Relaxed structures: MoReS4

In a sheet of MoReS4, every Mo atom was replaced by V, Sn or W. Each began in the structure of MoReS4, and the atoms and the in-plane lattice relaxed within its symmetry.

A sheet of MoReS4, relaxed in r2SCAN (VASP):
6
Lattice="5.5688 0 0 0 3.1638 0 0 0 16.2816" pbc="T T F"
S 3.712 0 6.539
S 0.931 1.582 6.658
Re 5.458 0 8.14
Mo 2.89 1.582 8.14
S 0.931 1.582 9.623
S 3.712 0 9.742

A sheet of VReS4, relaxed in r2SCAN (VASP):
6
Lattice="5.4299 0 0 0 3.1231 0 0 0 16.2583" pbc="T T F"
S 3.597 0 6.617
S 0.934 1.562 6.611
Re 5.421 0 8.129
V 2.711 1.562 8.129
S 3.597 0 9.641
S 0.934 1.562 9.647

A sheet of SnReS4, relaxed in r2SCAN (VASP):
6
Lattice="6.202 0 0 0 3.3039 0 0 0 16.3337" pbc="T T F"
S 4.326 0 6.604
S 0.87 1.652 6.69
Re 6.147 0 8.167
Sn 3.102 1.652 8.167
S 0.87 1.652 9.644
S 4.326 0 9.73

A sheet of SnReS4, relaxed in PBEsol (VASP):
6
Lattice="6.19 0 0 0 3.2695 0 0 0 16.3337" pbc="T T F"
S 4.341 0 6.6
S 0.855 1.635 6.69
Re 6.126 0 8.167
Sn 3.084 1.635 8.167
S 0.855 1.635 9.644
S 4.341 0 9.734

A sheet of WReS4, relaxed in r2SCAN (VASP):
6
Lattice="5.5178 0 0 0 3.237 0 0 0 16.3131" pbc="T T F"
S 3.674 0 6.585
S 0.917 1.619 6.676
Re 5.449 0 8.157
W 2.842 1.619 8.157
S 0.917 1.619 9.638
S 3.674 0 9.728

A sheet of VReS4, held on the lattice of MoReS4, relaxed in r2SCAN (VASP):
6
Lattice="5.5706 0 0 0 3.1688 0 0 0 16.2816" pbc="T T F"
S 3.695 0 6.647
S 0.955 1.584 6.643
Re 5.56 0 8.14
V 2.78 1.584 8.14
S 3.695 0 9.634
S 0.955 1.584 9.638
